Computed properties of Lu2Ru3Si5 (Ibam)

This crystal was modelled from Lu2Co3Si5 (Ibam) by replacing Co by Ru.

PBE: plane-wave DFT (VASP), gave the structure
PET-OMat-S: machine-learned potential, relaxed for itself

Computing times, on virtual CPUs of a shared Intel Xeon (Granite Rapids) server
Method | k-points | One run
PBE (VASP) | 6×6×6 | not given
r2SCAN (our DFT code) | 6×6×6 | 2.2 min on 4 CPUs
HSE06 (our DFT code) | 4×4×4 | 2.8 min on 12 CPUs
PET-OMat-S | n/a | under 1 s on 1 CPU
One run is the wall time to compute the 20-atom cell from scratch, at fixed geometry with those k-points, plus any analysis of its bands, orbitals and charges, which differs between methods.

data_Lu2Ru3Si5
_symmetry_space_group_name_H-M 'Ibam'
_symmetry_Int_Tables_number 72
_cell_length_a 9.54
_cell_length_b 12.13
_cell_length_c 5.536
_cell_angle_alpha 90
_cell_angle_beta 90
_cell_angle_gamma 90
loop_
_atom_site_label
_atom_site_fract_x
_atom_site_fract_y
_atom_site_fract_z
Si1 0 0.5 0.25
Si2 0 0.2063 0.25
Si3 0.3288 0.4056 0
Ru1 0 0 0.25
Ru2 0.0918 0.3528 0
Lu1 0.2682 0.1374 0

Property | PBE | PET-OMat-S
Formation energy (eV/atom) | −0.813 | −0.805
Volume per atom (Å³) | 16.01 | 16.01
Bulk modulus (GPa) | n/a | 161
Highest TO phonon at Γ (cm⁻¹) | n/a | 457

It has no band gap in PBE.

At 0 K, PBE in our DFT code finds it unstable, with imaginary vibration at the zone centre (down to 65i cm⁻¹).